Relaxed structures: AgCu5Sn2

A uniaxial stress strained AgCu5Sn2 along [100]. Positive strain is tensile. Indices refer to the conventional cell of the ordered crystal (Pm). The atoms and the rest of the lattice relaxed, so that the only stress is the imposed one.

AgCu5Sn2 (Pm), -1.5% uniaxial strain along [100], relaxed in LDA (VASP):
{"group": "Pm", "cell": {"a": 4.756, "b": 4.301, "c": 5.52, "beta": 91.02}, "sites": [["Ag", "1a", 0.8408, 0, 0.7478], ["Cu", "1a", 0.3055, 0, 0.499], ["Cu", "1a", 0.8496, 0, 0.2472], ["Cu", "1b", 0.1425, 0.5, 0.2559], ["Cu", "1b", 0.1785, 0.5, 0.7514], ["Cu", "1b", 0.6939, 0.5, 0.0007], ["Sn", "1a", 0.3406, 0, 0.0149], ["Sn", "1b", 0.6486, 0.5, 0.4832]]}

AgCu5Sn2 (Pm), -0.75% uniaxial strain along [100], relaxed in LDA (VASP):
{"group": "Pm", "cell": {"a": 4.792, "b": 4.292, "c": 5.498, "beta": 91.05}, "sites": [["Ag", "1a", 0.8422, 0, 0.7478], ["Cu", "1a", 0.3043, 0, 0.4992], ["Cu", "1a", 0.8503, 0, 0.2467], ["Cu", "1b", 0.1416, 0.5, 0.2567], ["Cu", "1b", 0.1775, 0.5, 0.7512], ["Cu", "1b", 0.6953, 0.5, 0.0005], ["Sn", "1a", 0.342, 0, 0.0145], ["Sn", "1b", 0.6468, 0.5, 0.4834]]}

AgCu5Sn2 (Pm), +0.75% uniaxial strain along [100], relaxed in LDA (VASP):
{"group": "Pm", "cell": {"a": 4.865, "b": 4.27, "c": 5.463, "beta": 91.14}, "sites": [["Ag", "1a", 0.8449, 0, 0.7476], ["Cu", "1a", 0.3009, 0, 0.4994], ["Cu", "1a", 0.8514, 0, 0.2456], ["Cu", "1b", 0.1397, 0.5, 0.2586], ["Cu", "1b", 0.1763, 0.5, 0.7512], ["Cu", "1b", 0.6992, 0.5, 0.0003], ["Sn", "1a", 0.345, 0, 0.014], ["Sn", "1b", 0.6426, 0.5, 0.4833]]}

AgCu5Sn2 (Pm), +1.5% uniaxial strain along [100], relaxed in LDA (VASP):
{"group": "Pm", "cell": {"a": 4.901, "b": 4.258, "c": 5.449, "beta": 91.24}, "sites": [["Ag", "1a", 0.8461, 0, 0.7475], ["Cu", "1a", 0.2991, 0, 0.4995], ["Cu", "1a", 0.852, 0, 0.2451], ["Cu", "1b", 0.1386, 0.5, 0.2594], ["Cu", "1b", 0.176, 0.5, 0.7513], ["Cu", "1b", 0.7012, 0.5, 0.0003], ["Sn", "1a", 0.3465, 0, 0.0138], ["Sn", "1b", 0.6405, 0.5, 0.4832]]}

AgCu5Sn2 (Pm), +1.5% uniaxial strain along [100], other dimensions held, relaxed in LDA (VASP):
{"group": "Pm", "cell": {"a": 4.901, "b": 4.282, "c": 5.479, "beta": 91.1}, "sites": [["Ag", "1a", 0.8456, 0, 0.7473], ["Cu", "1a", 0.2988, 0, 0.4989], ["Cu", "1a", 0.8519, 0, 0.2451], ["Cu", "1b", 0.1388, 0.5, 0.2598], ["Cu", "1b", 0.1758, 0.5, 0.7512], ["Cu", "1b", 0.7023, 0.5, 0.0006], ["Sn", "1a", 0.3459, 0, 0.0136], ["Sn", "1b", 0.641, 0.5, 0.4834]]}
